Relaxed structures: InGaZnO4

Biaxial strain was applied to InGaZnO4 in the (10-10) plane. Positive strain is tensile. Indices refer to the conventional cell of the ordered crystal (R3m). The atoms and the rest of the lattice relaxed, so that the only stress is the imposed one.

InGaZnO4 (R3m), relaxed in HSE06 (VASP):
{"group": "R3m", "cell": {"a": 3.315, "c": 25.852}, "sites": [["Ga", "3a", 0, 0, 0.5686], ["In", "3a", 0, 0, 0.7849], ["O", "3a", 0, 0, 0.0773], ["O", "3a", 0, 0, 0.4929], ["O", "3a", 0, 0, 0.6448], ["O", "3a", 0, 0, 0.9024], ["Zn", "3a", 0, 0, 0.0006]]}

InGaZnO4 (R3m), +0.5% biaxial strain in the (10-10) plane, relaxed in HSE06 (VASP):
{"group": "Cm", "cell": {"a": 5.712, "b": 3.331, "c": 8.865, "beta": 102.33}, "sites": [["Ga", "2a", 0.4312, 0, 0.2944], ["In", "2a", 0.2152, 0, 0.6451], ["O", "2a", 0.0079, 0.5, 0.5213], ["O", "2a", 0.0962, 0, 0.293], ["O", "2a", 0.3567, 0, 0.066], ["O", "2a", 0.4222, 0.5, 0.7681], ["Zn", "2a", 0.4991, 0.5, 0.9979]]}

InGaZnO4 (R3m), +0.5% biaxial strain in the (10-10) plane, relaxed in PBEsol (VASP):
{"group": "Cm", "cell": {"a": 5.716, "b": 3.334, "c": 8.848, "beta": 102.36}, "sites": [["Ga", "2a", 0.431, 0, 0.2939], ["In", "2a", 0.2154, 0, 0.6459], ["O", "2a", 0.008, 0.5, 0.5211], ["O", "2a", 0.0958, 0, 0.292], ["O", "2a", 0.3564, 0, 0.0647], ["O", "2a", 0.4226, 0.5, 0.7697], ["Zn", "2a", 0.4994, 0.5, 0.9985]]}

InGaZnO4 (R3m), +1% biaxial strain in the (10-10) plane, relaxed in HSE06 (VASP):
{"group": "Cm", "cell": {"a": 5.684, "b": 3.348, "c": 8.903, "beta": 102.13}, "sites": [["Ga", "2a", 0.431, 0, 0.2945], ["In", "2a", 0.2152, 0, 0.6449], ["O", "2a", 0.0087, 0.5, 0.5211], ["O", "2a", 0.0947, 0, 0.2932], ["O", "2a", 0.3583, 0, 0.0664], ["O", "2a", 0.4217, 0.5, 0.7681], ["Zn", "2a", 0.499, 0.5, 0.9975]]}

InGaZnO4 (R3m), +1% biaxial strain in the (10-10) plane, relaxed in PBEsol (VASP):
{"group": "Cm", "cell": {"a": 5.686, "b": 3.351, "c": 8.885, "beta": 102.15}, "sites": [["Ga", "2a", 0.4308, 0, 0.2939], ["In", "2a", 0.2155, 0, 0.6458], ["O", "2a", 0.0089, 0.5, 0.5209], ["O", "2a", 0.0942, 0, 0.2922], ["O", "2a", 0.3581, 0, 0.0651], ["O", "2a", 0.4219, 0.5, 0.7698], ["Zn", "2a", 0.4992, 0.5, 0.998]]}

InGaZnO4 (R3m), +1.5% biaxial strain in the (10-10) plane, relaxed in HSE06 (VASP):
{"group": "Cm", "cell": {"a": 5.655, "b": 3.365, "c": 8.94, "beta": 101.94}, "sites": [["Ga", "2a", 0.4307, 0, 0.2945], ["In", "2a", 0.2152, 0, 0.6448], ["O", "2a", 0.0094, 0.5, 0.521], ["O", "2a", 0.0932, 0, 0.2934], ["O", "2a", 0.36, 0, 0.0669], ["O", "2a", 0.4212, 0.5, 0.7682], ["Zn", "2a", 0.4989, 0.5, 0.9971]]}

InGaZnO4 (R3m), +1.5% biaxial strain in the (10-10) plane, relaxed in PBEsol (VASP):
{"group": "Cm", "cell": {"a": 5.657, "b": 3.367, "c": 8.922, "beta": 101.95}, "sites": [["Ga", "2a", 0.4305, 0, 0.294], ["In", "2a", 0.2155, 0, 0.6456], ["O", "2a", 0.0098, 0.5, 0.5208], ["O", "2a", 0.0926, 0, 0.2924], ["O", "2a", 0.3598, 0, 0.0656], ["O", "2a", 0.4212, 0.5, 0.7698], ["Zn", "2a", 0.4991, 0.5, 0.9976]]}

InGaZnO4 (R3m), +1.5% biaxial strain in the (10-10) plane, relaxed in r2SCAN (VASP):
{"group": "Cm", "cell": {"a": 5.659, "b": 3.369, "c": 8.924, "beta": 101.92}, "sites": [["Ga", "2a", 0.4307, 0, 0.2942], ["In", "2a", 0.215, 0, 0.6454], ["O", "2a", 0.0092, 0.5, 0.5206], ["O", "2a", 0.0927, 0, 0.2925], ["O", "2a", 0.3603, 0, 0.0659], ["O", "2a", 0.4208, 0.5, 0.7695], ["Zn", "2a", 0.4999, 0.5, 0.9977]]}

InGaZnO4 (R3m), +1.5% biaxial strain in the (10-10) plane, other dimensions held, relaxed in HSE06 (VASP):
{"group": "Cm", "cell": {"a": 5.742, "b": 3.365, "c": 8.954, "beta": 102.34}, "sites": [["Ga", "2a", 0.4311, 0, 0.2946], ["In", "2a", 0.2153, 0, 0.6447], ["O", "2a", 0.0082, 0.5, 0.5213], ["O", "2a", 0.0955, 0, 0.2932], ["O", "2a", 0.3574, 0, 0.0667], ["O", "2a", 0.4224, 0.5, 0.7676], ["Zn", "2a", 0.4989, 0.5, 0.9978]]}

InGaZnO4 (R3m), +1.5% biaxial strain in the (10-10) plane, other dimensions held, relaxed in PBEsol (VASP):
{"group": "Cm", "cell": {"a": 5.746, "b": 3.367, "c": 8.936, "beta": 102.38}, "sites": [["Ga", "2a", 0.4309, 0, 0.2941], ["In", "2a", 0.2155, 0, 0.6456], ["O", "2a", 0.0083, 0.5, 0.5212], ["O", "2a", 0.095, 0, 0.292], ["O", "2a", 0.3571, 0, 0.0654], ["O", "2a", 0.4226, 0.5, 0.7693], ["Zn", "2a", 0.4991, 0.5, 0.9983]]}

InGaZnO4 (R3m), +1.5% biaxial strain in the (10-10) plane, other dimensions held, relaxed in r2SCAN (VASP):
{"group": "Cm", "cell": {"a": 5.749, "b": 3.369, "c": 8.939, "beta": 102.38}, "sites": [["Ga", "2a", 0.4311, 0, 0.2943], ["In", "2a", 0.2153, 0, 0.6454], ["O", "2a", 0.008, 0.5, 0.5209], ["O", "2a", 0.0952, 0, 0.2922], ["O", "2a", 0.3572, 0, 0.0657], ["O", "2a", 0.4225, 0.5, 0.7689], ["Zn", "2a", 0.4992, 0.5, 0.9983]]}
